Relaxed structures: BaCu2In

One point defect at a time was put into BaCu2In: Cu vacancy; Ba vacancy; O interstitial. The perfect cell has 32 atoms. Its lattice was held, and the atoms relaxed.

BaCu2In (R-3m), relaxed in PBEsol:
{"group": "R-3m", "cell": {"a": 4.484, "c": 16.696}, "sites": [["Ba", "3a", 0, 0, 0], ["Cu", "6c", 0, 0, 0.1869], ["In", "3b", 0, 0, 0.5]]}

A neutral Cu vacancy in BaCu2In (R-3m), 32-atom cell, relaxed in r2SCAN:
{"group": "R3m", "cell": {"a": 9.037, "c": 34.125}, "sites": [["Ba", "3a", 0, 0, 0.0051], ["Ba", "3a", 0, 0, 0.4994], ["Ba", "9b", 0.0006, 0.5003, 0.9998], ["Ba", "9b", 0.0011, 0.5005, 0.4998], ["Cu", "3a", 0, 0, 0.4071], ["Cu", "3a", 0, 0, 0.5931], ["Cu", "3a", 0, 0, 0.9088], ["Cu", "9b", 0.0002, 0.5001, 0.5931], ["Cu", "9b", 0.0024, 0.5012, 0.0931], ["Cu", "9b", 0.0083, 0.5042, 0.4053], ["Cu", "9b", 0.1668, 0.3336, 0.24], ["In", "3a", 0, 0, 0.2489], ["In", "3a", 0, 0, 0.7535], ["In", "9b", 0.0071, 0.5036, 0.749], ["In", "9b", 0.1668, 0.3337, 0.5835]]}

A neutral Cu vacancy in BaCu2In (R-3m), 32-atom cell, relaxed in PBEsol:
{"group": "R3m", "cell": {"a": 8.968, "c": 33.393}, "sites": [["Ba", "3a", 0, 0, 0.5005], ["Ba", "3a", 0, 0, 0.9955], ["Ba", "9b", 0.1669, 0.3338, 0.3335], ["Ba", "9b", 0.1672, 0.3344, 0.8334], ["Cu", "3a", 0, 0, 0.092], ["Cu", "3a", 0, 0, 0.4065], ["Cu", "3a", 0, 0, 0.593], ["Cu", "9b", 0.0002, 0.5001, 0.0938], ["Cu", "9b", 0.1668, 0.3336, 0.7398], ["Cu", "9b", 0.1682, 0.3363, 0.2399], ["Cu", "9b", 0.1709, 0.3417, 0.9285], ["In", "3a", 0, 0, 0.2461], ["In", "3a", 0, 0, 0.7506], ["In", "9b", 0.0003, 0.5001, 0.7498], ["In", "9b", 0.1711, 0.3423, 0.5844]]}

A neutral Ba vacancy in BaCu2In (R-3m), 32-atom cell, relaxed in r2SCAN:
{"group": "R-3m", "cell": {"a": 9.037, "c": 34.125}, "sites": [["Ba", "3b", 0, 0, 0.5], ["Ba", "9d", 0, 0.5, 0.5], ["Ba", "9e", 0, 0.5, 0], ["Cu", "6c", 0, 0, 0.0829], ["Cu", "6c", 0, 0, 0.4054], ["Cu", "18h", 0.0001, 0.5001, 0.5916], ["Cu", "18h", 0.0003, 0.5001, 0.907], ["In", "6c", 0, 0, 0.2512], ["In", "18h", 0.0005, 0.5003, 0.7516]]}

A neutral Ba vacancy in BaCu2In (R-3m), 32-atom cell, relaxed in PBEsol:
{"group": "R-3m", "cell": {"a": 8.968, "c": 33.393}, "sites": [["Ba", "3b", 0, 0, 0.5], ["Ba", "9d", 0, 0.5, 0.5], ["Ba", "9e", 0, 0.5, 0], ["Cu", "6c", 0, 0, 0.0836], ["Cu", "6c", 0, 0, 0.405], ["Cu", "18h", 0.0001, 0.5, 0.592], ["Cu", "18h", 0.0003, 0.5002, 0.9065], ["In", "6c", 0, 0, 0.2519], ["In", "18h", 0.0007, 0.5004, 0.7516]]}

A neutral O interstitial in BaCu2In (R-3m), 32-atom cell, relaxed in r2SCAN:
{"group": "R3m", "cell": {"a": 9.037, "c": 34.125}, "sites": [["Ba", "3a", 0, 0, 0.501], ["Ba", "3a", 0, 0, 0.9994], ["Ba", "9b", 0.0004, 0.5002, 0.4998], ["Ba", "9b", 0.1774, 0.3548, 0.3339], ["Cu", "3a", 0, 0, 0.0934], ["Cu", "3a", 0, 0, 0.4092], ["Cu", "3a", 0, 0, 0.5903], ["Cu", "3a", 0, 0, 0.9052], ["Cu", "9b", 0.0005, 0.5003, 0.9073], ["Cu", "9b", 0.0006, 0.5003, 0.0933], ["Cu", "9b", 0.1669, 0.3338, 0.9259], ["Cu", "9b", 0.1692, 0.3384, 0.7434], ["In", "3a", 0, 0, 0.2473], ["In", "3a", 0, 0, 0.7456], ["In", "9b", 0.1674, 0.3348, 0.5804], ["In", "9b", 0.1675, 0.3351, 0.0831], ["O", "3a", 0, 0, 0.679]]}

A neutral O interstitial in BaCu2In (R-3m), 32-atom cell, relaxed in PBEsol:
{"group": "R3m", "cell": {"a": 8.968, "c": 33.393}, "sites": [["Ba", "3a", 0, 0, 0.4979], ["Ba", "3a", 0, 0, 0], ["Ba", "9b", 0.0196, 0.5098, 0.9997], ["Ba", "9b", 0.1675, 0.3349, 0.8337], ["Cu", "3a", 0, 0, 0.0944], ["Cu", "3a", 0, 0, 0.4067], ["Cu", "3a", 0, 0, 0.5904], ["Cu", "3a", 0, 0, 0.9058], ["Cu", "9b", 0, 0.5, 0.9064], ["Cu", "9b", 0.0003, 0.5001, 0.4072], ["Cu", "9b", 0.0045, 0.5022, 0.5909], ["Cu", "9b", 0.167, 0.334, 0.4266], ["In", "3a", 0, 0, 0.255], ["In", "3a", 0, 0, 0.753], ["In", "9b", 0.0008, 0.5004, 0.7526], ["In", "9b", 0.0017, 0.5008, 0.2498], ["O", "3a", 0, 0, 0.3243]]}
